NaLi3Ta4O12 (R32)

NaLi3Ta4O12 was modelled from LiNbO3 (R-3c) by replacing Nb by Ta, then replacing 25% of the Li by Na in an ordered pattern.

How was it computed?
r2SCAN: meta-GGA DFT (VASP), gave the structure
HSE06@PBE: hybrid DFT (GPAW), at the r2SCAN geometry
PBEsol: plane-wave DFT (VASP), relaxed for itself

Computing times, on virtual CPUs of a shared Intel Xeon server
Method | k-points | One run
r2SCAN (VASP) | 5×5×5 | not given
PBEsol (VASP) | 5×5×5 | not given
mBJ (VASP) | 5×5×5 | not given
HSE06@PBE (GPAW) | 3×3×3 | 12 min on 6 CPUs
One run is the wall time to compute the 20-atom cell from scratch, at fixed geometry with those k-points, plus any analysis of its bands, orbitals and charges, which differs between methods.

A machine-learned potential finds that this structure, once disturbed, distorts and gains at least 7 meV per atom.

Where are the atoms?
data_NaLi3Ta4O12
_symmetry_space_group_name_H-M 'R32'
_symmetry_Int_Tables_number 155
_cell_length_a 5.26
_cell_length_b 5.26
_cell_length_c 27.344
_cell_angle_alpha 90
_cell_angle_beta 90
_cell_angle_gamma 120
loop_
_atom_site_label
_atom_site_fract_x
_atom_site_fract_y
_atom_site_fract_z
Na1 0 0 0.5
Li1 0 0 0
Li2 0 0 0.233
O1 0.2866 0.3384 0.0833
O2 0 0.3786 0
O3 0 0.4228 0.5
Ta1 0 0 0.1223
Ta2 0 0 0.3735

What does the calculation predict?
Property | Method and value
Band gap (eV) | r2SCAN gives 3.62, HSE06@PBE gives 5.06, PBEsol gives 3.10
Formation energy (eV/atom) | r2SCAN gives −2.946, PBEsol gives −2.753
Volume per atom (Å³) | r2SCAN gives 10.92, PBEsol gives 10.93
Harmonic-mean electron mass (m_e) | r2SCAN gives 0.643

In r2SCAN the gap is indirect; the valence edge is mainly O p; the conduction edge is mainly Ta d.

What is known of its stability?
At 0 K, the machine-learned potential SevenNet-0 finds it unstable, with imaginary vibration at the zone centre (down to 96i cm⁻¹).